Relaxed structures: CaLaSe2

Biaxial strain was applied to CaLaSe2 in the (001) plane. Positive strain is tensile. The atoms and the rest of the lattice relaxed, so that the only stress is the imposed one.

CaLaSe2 (P4/mmm), relaxed in PBEsol (GPAW):
{"group": "P4/mmm", "cell": {"a": 4.213, "c": 5.965}, "sites": [["Ca", "1a", 0, 0, 0], ["La", "1d", 0.5, 0.5, 0.5], ["Se", "1b", 0, 0, 0.5], ["Se", "1c", 0.5, 0.5, 0]]}

CaLaSe2 (P4/mmm), relaxed in PBEsol+SOC (our DFT code):
{"group": "P4/mmm", "cell": {"a": 4.21, "c": 5.962}, "sites": [["Ca", "1a", 0, 0, 0], ["La", "1d", 0.5, 0.5, 0.5], ["Se", "1b", 0, 0, 0.5], ["Se", "1c", 0.5, 0.5, 0]]}

CaLaSe2 (P4/mmm), relaxed in r2SCAN+SOC (our DFT code):
{"group": "P4/mmm", "cell": {"a": 4.265, "c": 6.043}, "sites": [["Ca", "1a", 0, 0, 0], ["La", "1d", 0.5, 0.5, 0.5], ["Se", "1b", 0, 0, 0.5], ["Se", "1c", 0.5, 0.5, 0]]}

CaLaSe2 (P4/mmm), relaxed in HSE06 (our DFT code):
{"group": "P4/mmm", "cell": {"a": 4.25, "c": 6.035}, "sites": [["Ca", "1a", 0, 0, 0], ["La", "1d", 0.5, 0.5, 0.5], ["Se", "1b", 0, 0, 0.5], ["Se", "1c", 0.5, 0.5, 0]]}

CaLaSe2 (P4/mmm), relaxed in HSEsol+SOC (our DFT code):
{"group": "P4/mmm", "cell": {"a": 4.212, "c": 5.977}, "sites": [["Ca", "1a", 0, 0, 0], ["La", "1d", 0.5, 0.5, 0.5], ["Se", "1b", 0, 0, 0.5], ["Se", "1c", 0.5, 0.5, 0]]}

CaLaSe2 (P4/mmm), -1.5% biaxial strain in the (001) plane, relaxed in r2SCAN (our DFT code):
{"group": "P4/mmm", "cell": {"a": 4.201, "c": 6.067}, "sites": [["Ca", "1a", 0, 0, 0], ["La", "1d", 0.5, 0.5, 0.5], ["Se", "1b", 0, 0, 0.5], ["Se", "1c", 0.5, 0.5, 0]]}

CaLaSe2 (P4/mmm), -1.5% biaxial strain in the (001) plane, relaxed in PBEsol (GPAW):
{"group": "P4/mmm", "cell": {"a": 4.15, "c": 5.986}, "sites": [["Ca", "1a", 0, 0, 0], ["La", "1d", 0.5, 0.5, 0.5], ["Se", "1b", 0, 0, 0.5], ["Se", "1c", 0.5, 0.5, 0]]}

CaLaSe2 (P4/mmm), -1.5% biaxial strain in the (001) plane, relaxed in PBEsol+SOC (our DFT code):
{"group": "P4/mmm", "cell": {"a": 4.147, "c": 5.983}, "sites": [["Ca", "1a", 0, 0, 0], ["La", "1d", 0.5, 0.5, 0.5], ["Se", "1b", 0, 0, 0.5], ["Se", "1c", 0.5, 0.5, 0]]}

CaLaSe2 (P4/mmm), -1.5% biaxial strain in the (001) plane, relaxed in r2SCAN+SOC (our DFT code):
{"group": "P4/mmm", "cell": {"a": 4.201, "c": 6.067}, "sites": [["Ca", "1a", 0, 0, 0], ["La", "1d", 0.5, 0.5, 0.5], ["Se", "1b", 0, 0, 0.5], ["Se", "1c", 0.5, 0.5, 0]]}

CaLaSe2 (P4/mmm), -1.5% biaxial strain in the (001) plane, relaxed in HSE06 (our DFT code):
{"group": "P4/mmm", "cell": {"a": 4.186, "c": 6.056}, "sites": [["Ca", "1a", 0, 0, 0], ["La", "1d", 0.5, 0.5, 0.5], ["Se", "1b", 0, 0, 0.5], ["Se", "1c", 0.5, 0.5, 0]]}

CaLaSe2 (P4/mmm), -1.5% biaxial strain in the (001) plane, relaxed in HSEsol+SOC (our DFT code):
{"group": "P4/mmm", "cell": {"a": 4.149, "c": 5.996}, "sites": [["Ca", "1a", 0, 0, 0], ["La", "1d", 0.5, 0.5, 0.5], ["Se", "1b", 0, 0, 0.5], ["Se", "1c", 0.5, 0.5, 0]]}

CaLaSe2 (P4/mmm), -1.5% biaxial strain in the (001) plane, relaxed in LDA (CP2K):
{"group": "P4/mmm", "cell": {"a": 4.124, "c": 5.943}, "sites": [["Ca", "1a", 0, 0, 0], ["La", "1d", 0.5, 0.5, 0.5], ["Se", "1b", 0, 0, 0.5], ["Se", "1c", 0.5, 0.5, 0]]}

CaLaSe2 (P4/mmm), -0.75% biaxial strain in the (001) plane, relaxed in r2SCAN (our DFT code):
{"group": "P4/mmm", "cell": {"a": 4.233, "c": 6.055}, "sites": [["Ca", "1a", 0, 0, 0], ["La", "1d", 0.5, 0.5, 0.5], ["Se", "1b", 0, 0, 0.5], ["Se", "1c", 0.5, 0.5, 0]]}

CaLaSe2 (P4/mmm), -0.75% biaxial strain in the (001) plane, relaxed in PBEsol (GPAW):
{"group": "P4/mmm", "cell": {"a": 4.181, "c": 5.976}, "sites": [["Ca", "1a", 0, 0, 0], ["La", "1d", 0.5, 0.5, 0.5], ["Se", "1b", 0, 0, 0.5], ["Se", "1c", 0.5, 0.5, 0]]}

CaLaSe2 (P4/mmm), -0.75% biaxial strain in the (001) plane, relaxed in PBEsol+SOC (our DFT code):
{"group": "P4/mmm", "cell": {"a": 4.178, "c": 5.972}, "sites": [["Ca", "1a", 0, 0, 0], ["La", "1d", 0.5, 0.5, 0.5], ["Se", "1b", 0, 0, 0.5], ["Se", "1c", 0.5, 0.5, 0]]}

CaLaSe2 (P4/mmm), -0.75% biaxial strain in the (001) plane, relaxed in r2SCAN+SOC (our DFT code):
{"group": "P4/mmm", "cell": {"a": 4.233, "c": 6.055}, "sites": [["Ca", "1a", 0, 0, 0], ["La", "1d", 0.5, 0.5, 0.5], ["Se", "1b", 0, 0, 0.5], ["Se", "1c", 0.5, 0.5, 0]]}

CaLaSe2 (P4/mmm), -0.75% biaxial strain in the (001) plane, relaxed in HSE06 (our DFT code):
{"group": "P4/mmm", "cell": {"a": 4.218, "c": 6.046}, "sites": [["Ca", "1a", 0, 0, 0], ["La", "1d", 0.5, 0.5, 0.5], ["Se", "1b", 0, 0, 0.5], ["Se", "1c", 0.5, 0.5, 0]]}

CaLaSe2 (P4/mmm), -0.75% biaxial strain in the (001) plane, relaxed in HSEsol+SOC (our DFT code):
{"group": "P4/mmm", "cell": {"a": 4.18, "c": 5.987}, "sites": [["Ca", "1a", 0, 0, 0], ["La", "1d", 0.5, 0.5, 0.5], ["Se", "1b", 0, 0, 0.5], ["Se", "1c", 0.5, 0.5, 0]]}

CaLaSe2 (P4/mmm), -0.75% biaxial strain in the (001) plane, relaxed in LDA (CP2K):
{"group": "P4/mmm", "cell": {"a": 4.155, "c": 5.933}, "sites": [["Ca", "1a", 0, 0, 0], ["La", "1d", 0.5, 0.5, 0.5], ["Se", "1b", 0, 0, 0.5], ["Se", "1c", 0.5, 0.5, 0]]}

CaLaSe2 (P4/mmm), +0.75% biaxial strain in the (001) plane, relaxed in r2SCAN (our DFT code):
{"group": "P4/mmm", "cell": {"a": 4.297, "c": 6.031}, "sites": [["Ca", "1a", 0, 0, 0], ["La", "1d", 0.5, 0.5, 0.5], ["Se", "1b", 0, 0, 0.5], ["Se", "1c", 0.5, 0.5, 0]]}

CaLaSe2 (P4/mmm), +0.75% biaxial strain in the (001) plane, relaxed in PBEsol (GPAW):
{"group": "P4/mmm", "cell": {"a": 4.244, "c": 5.955}, "sites": [["Ca", "1a", 0, 0, 0], ["La", "1d", 0.5, 0.5, 0.5], ["Se", "1b", 0, 0, 0.5], ["Se", "1c", 0.5, 0.5, 0]]}

CaLaSe2 (P4/mmm), +0.75% biaxial strain in the (001) plane, relaxed in PBEsol+SOC (our DFT code):
{"group": "P4/mmm", "cell": {"a": 4.241, "c": 5.951}, "sites": [["Ca", "1a", 0, 0, 0], ["La", "1d", 0.5, 0.5, 0.5], ["Se", "1b", 0, 0, 0.5], ["Se", "1c", 0.5, 0.5, 0]]}

CaLaSe2 (P4/mmm), +0.75% biaxial strain in the (001) plane, relaxed in r2SCAN+SOC (our DFT code):
{"group": "P4/mmm", "cell": {"a": 4.297, "c": 6.031}, "sites": [["Ca", "1a", 0, 0, 0], ["La", "1d", 0.5, 0.5, 0.5], ["Se", "1b", 0, 0, 0.5], ["Se", "1c", 0.5, 0.5, 0]]}

CaLaSe2 (P4/mmm), +0.75% biaxial strain in the (001) plane, relaxed in HSE06 (our DFT code):
{"group": "P4/mmm", "cell": {"a": 4.282, "c": 6.024}, "sites": [["Ca", "1a", 0, 0, 0], ["La", "1d", 0.5, 0.5, 0.5], ["Se", "1b", 0, 0, 0.5], ["Se", "1c", 0.5, 0.5, 0]]}

CaLaSe2 (P4/mmm), +0.75% biaxial strain in the (001) plane, relaxed in HSEsol+SOC (our DFT code):
{"group": "P4/mmm", "cell": {"a": 4.243, "c": 5.968}, "sites": [["Ca", "1a", 0, 0, 0], ["La", "1d", 0.5, 0.5, 0.5], ["Se", "1b", 0, 0, 0.5], ["Se", "1c", 0.5, 0.5, 0]]}

CaLaSe2 (P4/mmm), +0.75% biaxial strain in the (001) plane, relaxed in LDA (CP2K):
{"group": "P4/mmm", "cell": {"a": 4.218, "c": 5.913}, "sites": [["Ca", "1a", 0, 0, 0], ["La", "1d", 0.5, 0.5, 0.5], ["Se", "1b", 0, 0, 0.5], ["Se", "1c", 0.5, 0.5, 0]]}

CaLaSe2 (P4/mmm), +1.5% biaxial strain in the (001) plane, relaxed in r2SCAN (our DFT code):
{"group": "P4/mmm", "cell": {"a": 4.329, "c": 6.019}, "sites": [["Ca", "1a", 0, 0, 0], ["La", "1d", 0.5, 0.5, 0.5], ["Se", "1b", 0, 0, 0.5], ["Se", "1c", 0.5, 0.5, 0]]}

CaLaSe2 (P4/mmm), +1.5% biaxial strain in the (001) plane, relaxed in PBEsol (GPAW):
{"group": "P4/mmm", "cell": {"a": 4.276, "c": 5.945}, "sites": [["Ca", "1a", 0, 0, 0], ["La", "1d", 0.5, 0.5, 0.5], ["Se", "1b", 0, 0, 0.5], ["Se", "1c", 0.5, 0.5, 0]]}

CaLaSe2 (P4/mmm), +1.5% biaxial strain in the (001) plane, relaxed in PBEsol+SOC (our DFT code):
{"group": "P4/mmm", "cell": {"a": 4.273, "c": 5.941}, "sites": [["Ca", "1a", 0, 0, 0], ["La", "1d", 0.5, 0.5, 0.5], ["Se", "1b", 0, 0, 0.5], ["Se", "1c", 0.5, 0.5, 0]]}

CaLaSe2 (P4/mmm), +1.5% biaxial strain in the (001) plane, relaxed in r2SCAN+SOC (our DFT code):
{"group": "P4/mmm", "cell": {"a": 4.329, "c": 6.019}, "sites": [["Ca", "1a", 0, 0, 0], ["La", "1d", 0.5, 0.5, 0.5], ["Se", "1b", 0, 0, 0.5], ["Se", "1c", 0.5, 0.5, 0]]}

CaLaSe2 (P4/mmm), +1.5% biaxial strain in the (001) plane, relaxed in HSE06 (our DFT code):
{"group": "P4/mmm", "cell": {"a": 4.314, "c": 6.013}, "sites": [["Ca", "1a", 0, 0, 0], ["La", "1d", 0.5, 0.5, 0.5], ["Se", "1b", 0, 0, 0.5], ["Se", "1c", 0.5, 0.5, 0]]}

CaLaSe2 (P4/mmm), +1.5% biaxial strain in the (001) plane, relaxed in HSEsol+SOC (our DFT code):
{"group": "P4/mmm", "cell": {"a": 4.275, "c": 5.958}, "sites": [["Ca", "1a", 0, 0, 0], ["La", "1d", 0.5, 0.5, 0.5], ["Se", "1b", 0, 0, 0.5], ["Se", "1c", 0.5, 0.5, 0]]}

CaLaSe2 (P4/mmm), +1.5% biaxial strain in the (001) plane, relaxed in LDA (CP2K):
{"group": "P4/mmm", "cell": {"a": 4.249, "c": 5.904}, "sites": [["Ca", "1a", 0, 0, 0], ["La", "1d", 0.5, 0.5, 0.5], ["Se", "1b", 0, 0, 0.5], ["Se", "1c", 0.5, 0.5, 0]]}

CaLaSe2 (P4/mmm), +1.5% biaxial strain in the (001) plane, other dimensions held, relaxed in r2SCAN (our DFT code):
{"group": "P4/mmm", "cell": {"a": 4.329, "c": 6.043}, "sites": [["Ca", "1a", 0, 0, 0], ["La", "1d", 0.5, 0.5, 0.5], ["Se", "1b", 0, 0, 0.5], ["Se", "1c", 0.5, 0.5, 0]]}

CaLaSe2 (P4/mmm), +1.5% biaxial strain in the (001) plane, other dimensions held, relaxed in PBEsol (GPAW):
{"group": "P4/mmm", "cell": {"a": 4.276, "c": 5.965}, "sites": [["Ca", "1a", 0, 0, 0], ["La", "1d", 0.5, 0.5, 0.5], ["Se", "1b", 0, 0, 0.5], ["Se", "1c", 0.5, 0.5, 0]]}

CaLaSe2 (P4/mmm), +1.5% biaxial strain in the (001) plane, other dimensions held, relaxed in PBEsol+SOC (our DFT code):
{"group": "P4/mmm", "cell": {"a": 4.273, "c": 5.962}, "sites": [["Ca", "1a", 0, 0, 0], ["La", "1d", 0.5, 0.5, 0.5], ["Se", "1b", 0, 0, 0.5], ["Se", "1c", 0.5, 0.5, 0]]}

CaLaSe2 (P4/mmm), +1.5% biaxial strain in the (001) plane, other dimensions held, relaxed in r2SCAN+SOC (our DFT code):
{"group": "P4/mmm", "cell": {"a": 4.329, "c": 6.043}, "sites": [["Ca", "1a", 0, 0, 0], ["La", "1d", 0.5, 0.5, 0.5], ["Se", "1b", 0, 0, 0.5], ["Se", "1c", 0.5, 0.5, 0]]}

CaLaSe2 (P4/mmm), +1.5% biaxial strain in the (001) plane, other dimensions held, relaxed in HSE06 (our DFT code):
{"group": "P4/mmm", "cell": {"a": 4.314, "c": 6.035}, "sites": [["Ca", "1a", 0, 0, 0], ["La", "1d", 0.5, 0.5, 0.5], ["Se", "1b", 0, 0, 0.5], ["Se", "1c", 0.5, 0.5, 0]]}

CaLaSe2 (P4/mmm), +1.5% biaxial strain in the (001) plane, other dimensions held, relaxed in HSEsol+SOC (our DFT code):
{"group": "P4/mmm", "cell": {"a": 4.275, "c": 5.977}, "sites": [["Ca", "1a", 0, 0, 0], ["La", "1d", 0.5, 0.5, 0.5], ["Se", "1b", 0, 0, 0.5], ["Se", "1c", 0.5, 0.5, 0]]}

CaLaSe2 (P4/mmm), +1.5% biaxial strain in the (001) plane, other dimensions held, relaxed in LDA (CP2K):
{"group": "P4/mmm", "cell": {"a": 4.249, "c": 5.924}, "sites": [["Ca", "1a", 0, 0, 0], ["La", "1d", 0.5, 0.5, 0.5], ["Se", "1b", 0, 0, 0.5], ["Se", "1c", 0.5, 0.5, 0]]}
